Relaxed structures: Nb2VN3

In Nb2VN3, every Nb atom was replaced by Zr or Mo. Each began in the structure of Nb2VN3, and the atoms and the lattice relaxed within its symmetry.

Nb2VN3 (Amm2), relaxed in PBEsol (our DFT code):
{"group": "Amm2", "cell": {"a": 2.787, "b": 2.874, "c": 14.876}, "sites": [["N", "2a", 0, 0, 0.1108], ["N", "2a", 0, 0, 0.4397], ["N", "2a", 0, 0, 0.7834], ["Nb", "2b", 0.5, 0, 0.2254], ["Nb", "2b", 0.5, 0, 0.5518], ["V", "2b", 0.5, 0, 0.8888]]}

Nb2VN3 (Amm2), relaxed in SOGGA (VASP):
{"group": "Amm2", "cell": {"a": 2.782, "b": 2.865, "c": 14.835}, "sites": [["N", "2a", 0, 0, 0.1109], ["N", "2a", 0, 0, 0.4397], ["N", "2a", 0, 0, 0.7833], ["Nb", "2b", 0.5, 0, 0.2254], ["Nb", "2b", 0.5, 0, 0.5519], ["V", "2b", 0.5, 0, 0.8888]]}

Nb2VN3 (Amm2), relaxed in r2SCAN (our DFT code):
{"group": "Amm2", "cell": {"a": 2.806, "b": 2.894, "c": 14.955}, "sites": [["N", "2a", 0, 0, 0.1107], ["N", "2a", 0, 0, 0.4401], ["N", "2a", 0, 0, 0.783], ["Nb", "2b", 0.5, 0, 0.2254], ["Nb", "2b", 0.5, 0, 0.5518], ["V", "2b", 0.5, 0, 0.889]]}

Nb2VN3 (Amm2), relaxed in HSE06 (our DFT code):
{"group": "Amm2", "cell": {"a": 2.789, "b": 2.879, "c": 14.826}, "sites": [["N", "2a", 0, 0, 0.1107], ["N", "2a", 0, 0, 0.4401], ["N", "2a", 0, 0, 0.7827], ["Nb", "2b", 0.5, 0, 0.2255], ["Nb", "2b", 0.5, 0, 0.5518], ["V", "2b", 0.5, 0, 0.8892]]}

Zr2VN3 (Amm2), relaxed in r2SCAN (our DFT code):
{"group": "Amm2", "cell": {"a": 2.843, "b": 3.018, "c": 15.546}, "sites": [["N", "2a", 0, 0, 0.1126], ["N", "2a", 0, 0, 0.4367], ["N", "2a", 0, 0, 0.7849], ["V", "2b", 0.5, 0, 0.8885], ["Zr", "2b", 0.5, 0, 0.2295], ["Zr", "2b", 0.5, 0, 0.5479]]}

Zr2VN3 (Amm2), relaxed in HSE06 (our DFT code):
{"group": "Amm2", "cell": {"a": 2.832, "b": 3.008, "c": 15.416}, "sites": [["N", "2a", 0, 0, 0.1129], ["N", "2a", 0, 0, 0.4363], ["N", "2a", 0, 0, 0.7842], ["V", "2b", 0.5, 0, 0.8893], ["Zr", "2b", 0.5, 0, 0.2304], ["Zr", "2b", 0.5, 0, 0.5469]]}

Mo2VN3 (Amm2), relaxed in SOGGA (VASP):
{"group": "Amm2", "cell": {"a": 2.751, "b": 2.806, "c": 14.527}, "sites": [["Mo", "2b", 0.5, 0, 0.2245], ["Mo", "2b", 0.5, 0, 0.5526], ["N", "2a", 0, 0, 0.1105], ["N", "2a", 0, 0, 0.4409], ["N", "2a", 0, 0, 0.7824], ["V", "2b", 0.5, 0, 0.8892]]}

Mo2VN3 (Amm2), relaxed in r2SCAN (our DFT code):
{"group": "Amm2", "cell": {"a": 2.769, "b": 2.83, "c": 14.648}, "sites": [["Mo", "2b", 0.5, 0, 0.2246], ["Mo", "2b", 0.5, 0, 0.5524], ["N", "2a", 0, 0, 0.1105], ["N", "2a", 0, 0, 0.441], ["N", "2a", 0, 0, 0.7823], ["V", "2b", 0.5, 0, 0.8892]]}

Mo2VN3 (Amm2), relaxed in HSE06 (our DFT code):
{"group": "Amm2", "cell": {"a": 2.743, "b": 2.809, "c": 14.559}, "sites": [["Mo", "2b", 0.5, 0, 0.2249], ["Mo", "2b", 0.5, 0, 0.5522], ["N", "2a", 0, 0, 0.1106], ["N", "2a", 0, 0, 0.4407], ["N", "2a", 0, 0, 0.7825], ["V", "2b", 0.5, 0, 0.8892]]}

Zr2VN3 (Amm2), held on the lattice of Nb2VN3, relaxed in PBEsol (our DFT code):
{"group": "Amm2", "cell": {"a": 2.787, "b": 2.874, "c": 14.876}, "sites": [["N", "2a", 0, 0, 0.1119], ["N", "2a", 0, 0, 0.4353], ["N", "2a", 0, 0, 0.7871], ["V", "2b", 0.5, 0, 0.8881], ["Zr", "2b", 0.5, 0, 0.2283], ["Zr", "2b", 0.5, 0, 0.5493]]}

Zr2VN3 (Amm2), held on the lattice of Nb2VN3, relaxed in r2SCAN (our DFT code):
{"group": "Amm2", "cell": {"a": 2.806, "b": 2.894, "c": 14.955}, "sites": [["N", "2a", 0, 0, 0.1125], ["N", "2a", 0, 0, 0.4357], ["N", "2a", 0, 0, 0.786], ["V", "2b", 0.5, 0, 0.8885], ["Zr", "2b", 0.5, 0, 0.229], ["Zr", "2b", 0.5, 0, 0.5483]]}

Zr2VN3 (Amm2), held on the lattice of Nb2VN3, relaxed in HSE06 (our DFT code):
{"group": "Amm2", "cell": {"a": 2.789, "b": 2.878, "c": 14.827}, "sites": [["N", "2a", 0, 0, 0.1128], ["N", "2a", 0, 0, 0.4353], ["N", "2a", 0, 0, 0.7857], ["V", "2b", 0.5, 0, 0.889], ["Zr", "2b", 0.5, 0, 0.2296], ["Zr", "2b", 0.5, 0, 0.5476]]}
